Crystal record: IrCu (R-3m)

IrCu was modelled from IrCu (C2/m; itself made from AlCu by substitution) by relaxing it anew from the CuPt type structure.

The geometry is from PBEsol (420 eV cutoff) under symmetry constraints. Values from the machine-learned potential SevenNet-l3i5 follow a separate relaxation.

Computing times, on virtual CPUs of a shared Intel Xeon (Granite Rapids) server
Method | k-points | One run
PBEsol | 17×17×17 | 52 s on 1 CPU
r2SCAN+D3(BJ) | 17×17×17 | 47 s on 1 CPU
SevenNet-l3i5 | n/a | under 1 s on 1 CPU
One run is the wall time to compute the 2-atom cell from scratch, at fixed geometry with those k-points, plus any analysis of its bands, orbitals and charges, which differs between methods.

The density of states is a broadened average over interpolated bands, and can be 20% or more from the value at the Fermi level itself. The Fermi velocity is from interpolated bands, which at times puts it 10 to 20% too low.

data_IrCu
_symmetry_space_group_name_H-M 'R-3m'
_symmetry_Int_Tables_number 166
_cell_length_a 2.662
_cell_length_b 2.662
_cell_length_c 12.65
_cell_angle_alpha 90
_cell_angle_beta 90
_cell_angle_gamma 120
loop_
_atom_site_label
_atom_site_fract_x
_atom_site_fract_y
_atom_site_fract_z
Cu1 0 0 0
Ir1 0 0 0.5

Property | Method and value
Formation energy (eV/atom) | PBEsol gives 0.113, SevenNet-l3i5 gives 0.126
Volume per atom (Å³) | PBEsol gives 12.94, SevenNet-l3i5 gives 13.62
Bulk modulus (GPa) | SevenNet-l3i5 gives 244
Density of states at E_F (states/eV per atom) | PBEsol gives 1.11
Mean Fermi velocity (10⁵ m/s) | PBEsol gives 3.9

It has no band gap in PBEsol, and the states at the Fermi level are mainly Ir d and Cu d.

At 0 K, SevenNet-l3i5 finds no imaginary vibration in a supercell of 64 atoms. In PBEsol it is unstable against its elements.